Relaxed structures: GaAlB2P4

Biaxial strain was applied to GaAlB2P4 in the (100) plane. Positive strain is tensile. Indices refer to the conventional cell of the ordered crystal (Pm). The atoms and the rest of the lattice relaxed, so that the only stress is the imposed one.

GaAlB2P4 (Pm), relaxed in HSE06 (our DFT code):
{"group": "Pm", "cell": {"a": 6.091, "b": 3.521, "c": 6.253, "beta": 108.9}, "sites": [["Al", "1b", 0.502, 0.5, 0.0044], ["B", "1a", 0.5018, 0, 0.5053], ["B", "1b", 0.0016, 0.5, 0.5057], ["Ga", "1a", 0.0012, 0, 0.0042], ["P", "1a", 0.134, 0, 0.4024], ["P", "1a", 0.6113, 0, 0.8372], ["P", "1b", 0.1137, 0.5, 0.8377], ["P", "1b", 0.6343, 0.5, 0.4031]]}

GaAlB2P4 (Pm), relaxed in BLYP (VASP):
{"group": "Pm", "cell": {"a": 6.237, "b": 3.606, "c": 6.341, "beta": 109.1}, "sites": [["Al", "1b", 0.501, 0.5, 0.001], ["B", "1a", 0.5028, 0, 0.5079], ["B", "1b", 0.0023, 0.5, 0.5083], ["Ga", "1a", 0.0001, 0, 0.0013], ["P", "1a", 0.134, 0, 0.4021], ["P", "1a", 0.6111, 0, 0.8391], ["P", "1b", 0.115, 0.5, 0.8392], ["P", "1b", 0.6337, 0.5, 0.4011]]}

GaAlB2P4 (Pm), relaxed in PBE0 (our DFT code):
{"group": "Pm", "cell": {"a": 6.09, "b": 3.518, "c": 6.252, "beta": 108.94}, "sites": [["Al", "1b", 0.502, 0.5, 0.0043], ["B", "1a", 0.5019, 0, 0.5052], ["B", "1b", 0.0016, 0.5, 0.5057], ["Ga", "1a", 0.0011, 0, 0.0042], ["P", "1a", 0.134, 0, 0.4023], ["P", "1a", 0.6114, 0, 0.8373], ["P", "1b", 0.1137, 0.5, 0.838], ["P", "1b", 0.6344, 0.5, 0.4031]]}

GaAlB2P4 (Pm), -0.8% biaxial strain in the (100) plane, relaxed in HSE06 (our DFT code):
{"group": "Pm", "cell": {"a": 6.101, "b": 3.493, "c": 6.203, "beta": 108.61}, "sites": [["Al", "1b", 0.5001, 0.5, 0.0047], ["B", "1a", 0.5024, 0, 0.5047], ["B", "1b", 0.0021, 0.5, 0.5051], ["Ga", "1a", 0.9995, 0, 0.0045], ["P", "1a", 0.1348, 0, 0.4025], ["P", "1a", 0.6118, 0, 0.8374], ["P", "1b", 0.1138, 0.5, 0.8377], ["P", "1b", 0.6354, 0.5, 0.4033]]}

GaAlB2P4 (Pm), -0.8% biaxial strain in the (100) plane, relaxed in PBEsol (our DFT code):
{"group": "Pm", "cell": {"a": 6.077, "b": 3.48, "c": 6.195, "beta": 108.51}, "sites": [["Al", "1b", 0.5006, 0.5, 0.0064], ["B", "1a", 0.5022, 0, 0.5043], ["B", "1b", 0.0019, 0.5, 0.5043], ["Ga", "1a", 0.9997, 0, 0.0052], ["P", "1a", 0.1348, 0, 0.4024], ["P", "1a", 0.6116, 0, 0.8364], ["P", "1b", 0.1134, 0.5, 0.8366], ["P", "1b", 0.6358, 0.5, 0.4044]]}

GaAlB2P4 (Pm), -0.8% biaxial strain in the (100) plane, relaxed in r2SCAN (our DFT code):
{"group": "Pm", "cell": {"a": 6.118, "b": 3.502, "c": 6.204, "beta": 108.66}, "sites": [["Al", "1b", 0.5, 0.5, 0.0043], ["B", "1a", 0.5028, 0, 0.5052], ["B", "1b", 0.0023, 0.5, 0.5055], ["Ga", "1a", 0.9993, 0, 0.0038], ["P", "1a", 0.1343, 0, 0.4013], ["P", "1a", 0.6125, 0, 0.8385], ["P", "1b", 0.1139, 0.5, 0.8389], ["P", "1b", 0.635, 0.5, 0.4025]]}

GaAlB2P4 (Pm), -0.8% biaxial strain in the (100) plane, relaxed in PBE0 (our DFT code):
{"group": "Pm", "cell": {"a": 6.101, "b": 3.49, "c": 6.202, "beta": 108.65}, "sites": [["Al", "1b", 0.5001, 0.5, 0.0047], ["B", "1a", 0.5024, 0, 0.5046], ["B", "1b", 0.0022, 0.5, 0.5051], ["Ga", "1a", 0.9994, 0, 0.0045], ["P", "1a", 0.1348, 0, 0.4024], ["P", "1a", 0.6118, 0, 0.8374], ["P", "1b", 0.1138, 0.5, 0.838], ["P", "1b", 0.6354, 0.5, 0.4033]]}

GaAlB2P4 (Pm), -0.8% biaxial strain in the (100) plane, relaxed in LDA (CP2K):
{"group": "Pm", "cell": {"a": 6.041, "b": 3.46, "c": 6.146, "beta": 108.55}, "sites": [["Al", "1b", 0.5005, 0.5, 0.0054], ["B", "1a", 0.5022, 0, 0.5046], ["B", "1b", 0.002, 0.5, 0.5047], ["Ga", "1a", 0.9995, 0, 0.0048], ["P", "1a", 0.1347, 0, 0.4022], ["P", "1a", 0.6114, 0, 0.8374], ["P", "1b", 0.1142, 0.5, 0.8374], ["P", "1b", 0.6354, 0.5, 0.4036]]}

GaAlB2P4 (Pm), -1.6% biaxial strain in the (100) plane, relaxed in HSE06 (our DFT code):
{"group": "Pm", "cell": {"a": 6.112, "b": 3.464, "c": 6.153, "beta": 108.3}, "sites": [["Al", "1b", 0.4982, 0.5, 0.0051], ["B", "1a", 0.503, 0, 0.5042], ["B", "1b", 0.0028, 0.5, 0.5045], ["Ga", "1a", 0.9975, 0, 0.0048], ["P", "1a", 0.1358, 0, 0.4025], ["P", "1a", 0.612, 0, 0.8375], ["P", "1b", 0.114, 0.5, 0.8377], ["P", "1b", 0.6366, 0.5, 0.4036]]}

GaAlB2P4 (Pm), -1.6% biaxial strain in the (100) plane, relaxed in PBEsol (our DFT code):
{"group": "Pm", "cell": {"a": 6.089, "b": 3.452, "c": 6.146, "beta": 108.17}, "sites": [["Al", "1b", 0.4983, 0.5, 0.0068], ["B", "1a", 0.5029, 0, 0.5037], ["B", "1b", 0.0027, 0.5, 0.5038], ["Ga", "1a", 0.9975, 0, 0.0055], ["P", "1a", 0.136, 0, 0.4024], ["P", "1a", 0.6118, 0, 0.8366], ["P", "1b", 0.1134, 0.5, 0.8366], ["P", "1b", 0.6374, 0.5, 0.4047]]}

GaAlB2P4 (Pm), -1.6% biaxial strain in the (100) plane, relaxed in r2SCAN (our DFT code):
{"group": "Pm", "cell": {"a": 6.129, "b": 3.474, "c": 6.154, "beta": 108.36}, "sites": [["Al", "1b", 0.4981, 0.5, 0.0046], ["B", "1a", 0.5035, 0, 0.5047], ["B", "1b", 0.003, 0.5, 0.505], ["Ga", "1a", 0.9974, 0, 0.0041], ["P", "1a", 0.1351, 0, 0.4013], ["P", "1a", 0.6128, 0, 0.8386], ["P", "1b", 0.114, 0.5, 0.8389], ["P", "1b", 0.6362, 0.5, 0.4027]]}

GaAlB2P4 (Pm), -1.6% biaxial strain in the (100) plane, relaxed in PBE0 (our DFT code):
{"group": "Pm", "cell": {"a": 6.112, "b": 3.462, "c": 6.152, "beta": 108.34}, "sites": [["Al", "1b", 0.4981, 0.5, 0.0051], ["B", "1a", 0.5031, 0, 0.5041], ["B", "1b", 0.0029, 0.5, 0.5045], ["Ga", "1a", 0.9974, 0, 0.0048], ["P", "1a", 0.1358, 0, 0.4025], ["P", "1a", 0.6121, 0, 0.8376], ["P", "1b", 0.1139, 0.5, 0.838], ["P", "1b", 0.6367, 0.5, 0.4035]]}

GaAlB2P4 (Pm), -1.6% biaxial strain in the (100) plane, relaxed in LDA (CP2K):
{"group": "Pm", "cell": {"a": 6.052, "b": 3.432, "c": 6.097, "beta": 108.23}, "sites": [["Al", "1b", 0.4985, 0.5, 0.0058], ["B", "1a", 0.5028, 0, 0.504], ["B", "1b", 0.0027, 0.5, 0.5041], ["Ga", "1a", 0.9975, 0, 0.005], ["P", "1a", 0.1357, 0, 0.4023], ["P", "1a", 0.6117, 0, 0.8375], ["P", "1b", 0.1143, 0.5, 0.8373], ["P", "1b", 0.6368, 0.5, 0.4039]]}

GaAlB2P4 (Pm), -2.4% biaxial strain in the (100) plane, relaxed in HSE06 (our DFT code):
{"group": "Pm", "cell": {"a": 6.103, "b": 3.436, "c": 6.124, "beta": 107.98}, "sites": [["Al", "1b", 0.0055, 0.5, 0.496], ["B", "1a", 0.5036, 0, 0.5038], ["B", "1b", 0.504, 0.5, 0.0037], ["Ga", "1a", 0.0051, 0, 0.9953], ["P", "1a", 0.4026, 0, 0.137], ["P", "1a", 0.8377, 0, 0.6122], ["P", "1b", 0.4038, 0.5, 0.6381], ["P", "1b", 0.8377, 0.5, 0.114]]}

GaAlB2P4 (Pm), -2.4% biaxial strain in the (100) plane, relaxed in PBEsol (our DFT code):
{"group": "Pm", "cell": {"a": 6.096, "b": 3.424, "c": 6.1, "beta": 107.79}, "sites": [["Al", "1b", 0.0074, 0.5, 0.4959], ["B", "1a", 0.5031, 0, 0.5037], ["B", "1b", 0.5032, 0.5, 0.0036], ["Ga", "1a", 0.0058, 0, 0.995], ["P", "1a", 0.4024, 0, 0.1374], ["P", "1a", 0.8367, 0, 0.6119], ["P", "1b", 0.4049, 0.5, 0.6391], ["P", "1b", 0.8364, 0.5, 0.1133]]}

GaAlB2P4 (Pm), -2.4% biaxial strain in the (100) plane, relaxed in r2SCAN (our DFT code):
{"group": "Pm", "cell": {"a": 6.103, "b": 3.446, "c": 6.142, "beta": 108.05}, "sites": [["Al", "1b", 0.005, 0.5, 0.4959], ["B", "1a", 0.5041, 0, 0.5043], ["B", "1b", 0.5045, 0.5, 0.0039], ["Ga", "1a", 0.0043, 0, 0.9953], ["P", "1a", 0.4014, 0, 0.1361], ["P", "1a", 0.8388, 0, 0.613], ["P", "1b", 0.4029, 0.5, 0.6375], ["P", "1b", 0.839, 0.5, 0.114]]}

GaAlB2P4 (Pm), -2.4% biaxial strain in the (100) plane, relaxed in BLYP (VASP):
{"group": "Pm", "cell": {"a": 6.189, "b": 3.519, "c": 6.273, "beta": 108.28}, "sites": [["Al", "1b", 0.0019, 0.5, 0.4957], ["B", "1a", 0.5063, 0, 0.5057], ["B", "1b", 0.5067, 0.5, 0.0053], ["Ga", "1a", 0.0022, 0, 0.995], ["P", "1a", 0.4022, 0, 0.1354], ["P", "1a", 0.8396, 0, 0.612], ["P", "1b", 0.4015, 0.5, 0.6357], ["P", "1b", 0.8395, 0.5, 0.1152]]}

GaAlB2P4 (Pm), -2.4% biaxial strain in the (100) plane, relaxed in PBE0 (our DFT code):
{"group": "Pm", "cell": {"a": 6.102, "b": 3.434, "c": 6.124, "beta": 108.02}, "sites": [["Al", "1b", 0.0055, 0.5, 0.4959], ["B", "1a", 0.5035, 0, 0.5039], ["B", "1b", 0.504, 0.5, 0.0038], ["Ga", "1a", 0.0051, 0, 0.9952], ["P", "1a", 0.4025, 0, 0.137], ["P", "1a", 0.8377, 0, 0.6122], ["P", "1b", 0.4037, 0.5, 0.6382], ["P", "1b", 0.838, 0.5, 0.1139]]}

GaAlB2P4 (Pm), -2.4% biaxial strain in the (100) plane, relaxed in LDA (CP2K):
{"group": "Pm", "cell": {"a": 6.047, "b": 3.405, "c": 6.064, "beta": 107.9}, "sites": [["Al", "1b", 0.0063, 0.5, 0.4963], ["B", "1a", 0.5034, 0, 0.5035], ["B", "1b", 0.5036, 0.5, 0.0035], ["Ga", "1a", 0.0053, 0, 0.9953], ["P", "1a", 0.4024, 0, 0.1369], ["P", "1a", 0.8377, 0, 0.6118], ["P", "1b", 0.4041, 0.5, 0.6383], ["P", "1b", 0.8373, 0.5, 0.1143]]}

GaAlB2P4 (Pm), -2.4% biaxial strain in the (100) plane, other dimensions held, relaxed in HSE06 (our DFT code):
{"group": "Pm", "cell": {"a": 6.076, "b": 3.436, "c": 6.103, "beta": 108.49}, "sites": [["Al", "1b", 0.4983, 0.5, 0.0059], ["B", "1a", 0.5026, 0, 0.5032], ["B", "1b", 0.0026, 0.5, 0.5036], ["Ga", "1a", 0.9976, 0, 0.0055], ["P", "1a", 0.1361, 0, 0.4028], ["P", "1a", 0.612, 0, 0.8373], ["P", "1b", 0.114, 0.5, 0.8376], ["P", "1b", 0.6369, 0.5, 0.4041]]}

GaAlB2P4 (Pm), -2.4% biaxial strain in the (100) plane, other dimensions held, relaxed in PBEsol (our DFT code):
{"group": "Pm", "cell": {"a": 6.051, "b": 3.424, "c": 6.096, "beta": 108.4}, "sites": [["Al", "1b", 0.4987, 0.5, 0.0077], ["B", "1a", 0.5022, 0, 0.5026], ["B", "1b", 0.0023, 0.5, 0.5027], ["Ga", "1a", 0.9978, 0, 0.0061], ["P", "1a", 0.1361, 0, 0.4027], ["P", "1a", 0.6118, 0, 0.8364], ["P", "1b", 0.1135, 0.5, 0.8364], ["P", "1b", 0.6375, 0.5, 0.4053]]}

GaAlB2P4 (Pm), -2.4% biaxial strain in the (100) plane, other dimensions held, relaxed in r2SCAN (our DFT code):
{"group": "Pm", "cell": {"a": 6.093, "b": 3.446, "c": 6.104, "beta": 108.54}, "sites": [["Al", "1b", 0.4982, 0.5, 0.0054], ["B", "1a", 0.503, 0, 0.5037], ["B", "1b", 0.0028, 0.5, 0.504], ["Ga", "1a", 0.9974, 0, 0.0048], ["P", "1a", 0.1354, 0, 0.4016], ["P", "1a", 0.6127, 0, 0.8384], ["P", "1b", 0.114, 0.5, 0.8388], ["P", "1b", 0.6365, 0.5, 0.4033]]}

GaAlB2P4 (Pm), -2.4% biaxial strain in the (100) plane, other dimensions held, relaxed in PBE0 (our DFT code):
{"group": "Pm", "cell": {"a": 6.075, "b": 3.434, "c": 6.102, "beta": 108.52}, "sites": [["Al", "1b", 0.4983, 0.5, 0.0059], ["B", "1a", 0.5026, 0, 0.5031], ["B", "1b", 0.0026, 0.5, 0.5036], ["Ga", "1a", 0.9975, 0, 0.0055], ["P", "1a", 0.1361, 0, 0.4028], ["P", "1a", 0.612, 0, 0.8373], ["P", "1b", 0.114, 0.5, 0.8378], ["P", "1b", 0.637, 0.5, 0.404]]}

GaAlB2P4 (Pm), -2.4% biaxial strain in the (100) plane, other dimensions held, relaxed in LDA (CP2K):
{"group": "Pm", "cell": {"a": 6.016, "b": 3.405, "c": 6.047, "beta": 108.44}, "sites": [["Al", "1b", 0.4988, 0.5, 0.0067], ["B", "1a", 0.5022, 0, 0.503], ["B", "1b", 0.0024, 0.5, 0.5031], ["Ga", "1a", 0.9976, 0, 0.0057], ["P", "1a", 0.136, 0, 0.4026], ["P", "1a", 0.6116, 0, 0.8373], ["P", "1b", 0.1144, 0.5, 0.8372], ["P", "1b", 0.637, 0.5, 0.4044]]}
